Relaxed structures: In2Al2PBi3

Biaxial strain was applied to In2Al2PBi3 in the (010) plane. Positive strain is tensile. Indices refer to the conventional cell of the ordered crystal (Pmm2). The atoms and the rest of the lattice relaxed, so that the only stress is the imposed one.

In2Al2PBi3 (Pmm2), -2.4% biaxial strain in the (010) plane, relaxed in PBEsol (VASP):
{"group": "Pmm2", "cell": {"a": 4.364, "b": 9.099, "c": 6.138}, "sites": [["Al", "2g", 0, 0.2793, 0.9783], ["Bi", "1a", 0, 0, 0.7814], ["Bi", "2h", 0.5, 0.2632, 0.2355], ["In", "1c", 0.5, 0, 0.4828], ["In", "1d", 0.5, 0.5, 0.5407], ["P", "1b", 0, 0.5, 0.7674]]}

In2Al2PBi3 (Pmm2), -1.2% biaxial strain in the (010) plane, relaxed in PBEsol (VASP):
{"group": "Pmm2", "cell": {"a": 4.418, "b": 8.999, "c": 6.213}, "sites": [["Al", "2g", 0, 0.279, 0.9809], ["Bi", "1a", 0, 0, 0.7765], ["Bi", "2h", 0.5, 0.2642, 0.2339], ["In", "1c", 0.5, 0, 0.4841], ["In", "1d", 0.5, 0.5, 0.5435], ["P", "1b", 0, 0.5, 0.7664]]}

In2Al2PBi3 (Pmm2), +1.2% biaxial strain in the (010) plane, relaxed in PBEsol (VASP):
{"group": "Pmm2", "cell": {"a": 4.525, "b": 8.831, "c": 6.364}, "sites": [["Al", "2g", 0, 0.2787, 0.9847], ["Bi", "1a", 0, 0, 0.7692], ["Bi", "2h", 0.5, 0.2656, 0.2308], ["In", "1c", 0.5, 0, 0.4875], ["In", "1d", 0.5, 0.5, 0.5475], ["P", "1b", 0, 0.5, 0.7648]]}

In2Al2PBi3 (Pmm2), +2.4% biaxial strain in the (010) plane, relaxed in PBEsol (VASP):
{"group": "Pmm2", "cell": {"a": 4.579, "b": 8.753, "c": 6.439}, "sites": [["Al", "2g", 0, 0.2785, 0.9862], ["Bi", "1a", 0, 0, 0.7659], ["Bi", "2h", 0.5, 0.2662, 0.2291], ["In", "1c", 0.5, 0, 0.4899], ["In", "1d", 0.5, 0.5, 0.5491], ["P", "1b", 0, 0.5, 0.7644]]}

In2Al2PBi3 (Pmm2), +2.4% biaxial strain in the (010) plane, other dimensions held, relaxed in PBEsol (VASP):
{"group": "Pmm2", "cell": {"a": 4.579, "b": 8.916, "c": 6.439}, "sites": [["Al", "2g", 0, 0.2791, 0.985], ["Bi", "1a", 0, 0, 0.7679], ["Bi", "2h", 0.5, 0.2653, 0.2308], ["In", "1c", 0.5, 0, 0.4883], ["In", "1d", 0.5, 0.5, 0.5467], ["P", "1b", 0, 0.5, 0.7657]]}
